Relaxed structures: Nb3CN2

In Nb3CN2, one C atom in 4 was replaced by O or P. All runs used one cell of 24 atoms, in which the atoms and the lattice relaxed.

O substituting for C in Nb3CN2 (P-6m2), 1 in 4, relaxed in PBEsol (VASP):
{"group": "P-6m2", "cell": {"a": 5.906, "c": 8.569}, "sites": [["C", "3k", 0.1671, 0.3342, 0.5], ["N", "2i", "2/3", "1/3", 0.1645], ["N", "6n", 0.1681, 0.3362, 0.1644], ["Nb", "1a", 0, 0, 0], ["Nb", "2g", 0, 0, 0.3341], ["Nb", "3j", 0.5002, 0.0004, 0], ["Nb", "6n", 0.0034, 0.5017, 0.3324], ["O", "1f", "2/3", "1/3", 0.5]]}

P substituting for C in Nb3CN2 (P-6m2), 1 in 4, relaxed in PBEsol (VASP):
{"group": "P-6m2", "cell": {"a": 5.985, "c": 8.674}, "sites": [["C", "3k", 0.1669, 0.3337, 0.5], ["N", "2i", "2/3", "1/3", 0.1596], ["N", "6n", 0.1654, 0.3307, 0.1602], ["Nb", "1a", 0, 0, 0], ["Nb", "2g", 0, 0, 0.3346], ["Nb", "3j", 0.5011, 0.0022, 0], ["Nb", "6n", 0.0147, 0.5074, 0.3264], ["P", "1f", "2/3", "1/3", 0.5]]}
